Relaxed structures: AlPS2Te2

Biaxial strain was applied to AlPS2Te2 in the (001) plane. Positive strain is tensile. Indices refer to the conventional cell of the ordered crystal (C2). The atoms and the rest of the lattice relaxed, so that the only stress is the imposed one.

AlPS2Te2 (C2), -1.5% biaxial strain in the (001) plane, relaxed in PBE+D3(BJ) (VASP) (doubtful):
{"group": "C2", "cell": {"a": 8.247, "b": 9.344, "c": 6.0, "beta": 133.24}, "sites": [["Al", "2b", 0, 0.0088, 0.5], ["P", "2a", 0, 0.0052, 0], ["S", "4c", 0.1848, 0.1289, 0.9507], ["Te", "4c", 0.2422, 0.3641, 0.5236]]}

AlPS2Te2 (C2), +1.5% biaxial strain in the (001) plane, relaxed in PBE+D3(BJ) (VASP) (doubtful):
{"group": "C2", "cell": {"a": 8.434, "b": 9.628, "c": 5.986, "beta": 134.77}, "sites": [["Al", "2b", 0, 0.5061, 0.5], ["P", "2a", 0, 0.007, 0], ["S", "4c", 0.2243, 0.1262, 0.4079], ["Te", "4c", 0.2314, 0.8672, 0.9727]]}

AlPS2Te2 (C2), +3% biaxial strain in the (001) plane, relaxed in PBE+D3(BJ) (VASP) (doubtful):
{"group": "C2", "cell": {"a": 8.254, "b": 9.77, "c": 5.95, "beta": 133.56}, "sites": [["Al", "2b", 0, 0.5056, 0.5], ["P", "2a", 0, 0.0076, 0], ["S", "4c", 0.2183, 0.1247, 0.4029], ["Te", "4c", 0.2398, 0.8687, 0.98]]}

AlPS2Te2 (C2), +3% biaxial strain in the (001) plane, other dimensions held, relaxed in PBE+D3(BJ) (VASP) (doubtful):
{"group": "C2", "cell": {"a": 8.599, "b": 9.77, "c": 6.081, "beta": 134.83}, "sites": [["Al", "2b", 0, 0.9948, 0.5], ["P", "2a", 0, 0.9932, 0], ["S", "4c", 0.1762, 0.8758, 0.4016], ["Te", "4c", 0.2466, 0.6303, 0.9761]]}
